Tetragonal Zr4AgZn from first principles

This crystal was modelled from Ti4AgZn (P4/mmm) by replacing Ti by Zr.

Method
Structure relaxed by r2SCAN in our DFT code. Relaxed separately: PBEsol (our DFT code).

Computing times, on virtual CPUs of a shared Intel Xeon server
Method | k-points | One run
r2SCAN (our DFT code) | 13×13×4 | 2.2 min on 1 CPU
PBEsol (our DFT code) | 13×13×4 | 84 s on 1 CPU
rMS-RPBEl (VASP) | 13×13×4 | not given
TPSS (VASP) | 13×13×4 | not given
HSE06 (our DFT code) | 11×11×3 | 94 s on 6 CPUs
One run is the wall time to compute the 6-atom cell from scratch, at fixed geometry with those k-points, plus any analysis of its bands, orbitals and charges, which differs between methods.

The plasma energy is the unscreened one, from the bands' slopes on the Fermi surface, which was sampled on a fine grid of its own, and not on the k-mesh. It is not the plasmon's energy, which is shifted by transitions between bands. Among metals that have been measured, Drude fits to optical data mostly come within 10% of such values for simple and noble metals. They are up to about 40% lower for transition metals and their compounds, and lower still for strongly correlated ones. The mean over directions is a root mean square. The resistivity is only the part that phonons cause in a perfect, ordered crystal, by the Boltzmann equation with harmonic phonons and no thermal expansion. In tests, half of 74 compounds measured 1.1 to 2 times r2SCAN's value, or 1.2 to 2.1 times PBEsol's, in part from their defects. A quarter measured more, carbides often several times as much, and a few about a third less than was computed. With a mean free path under about 3 nm a real metal's resistivity begins to saturate. That is left out, and may be why PBEsol puts titanium's and vanadium's about 25% high. Vanadium's is 60% high in r2SCAN, which makes its coupling too strong. The mean over directions is the inverse of the mean conductivity, and is near a polycrystal's value.

Structure
The crystal is tetragonal (P4/mmm). Its primitive cell in fractional coordinates:
a, b, c = 3.278, 3.278, 11.626 Å; α, β, γ = 90°, 90°, 90°
Zr 0 0 0.3492
Zr 0 0 0.6508
Zr 0.5 0.5 0.1679
Zr 0.5 0.5 0.8321
Zn 0.5 0.5 0.5
Ag 0 0 0

Properties
Method | Formation energy (eV/atom) | Volume per atom (Å³) | Resistivity from phonons at 300 K (mean over directions), in μΩ cm | Drude plasma energy (mean over directions), in eV
r2SCAN | −0.159 | 20.82 | 60.8 | 3.33
PBEsol | −0.156 | 20.08 | 56.1 | 3.59

It has no band gap in r2SCAN, and the states at the Fermi level are mainly Zr d. It has none in HSE06 either.

Stability
At 0 K, r2SCAN finds no imaginary vibration in a supercell of 192 atoms.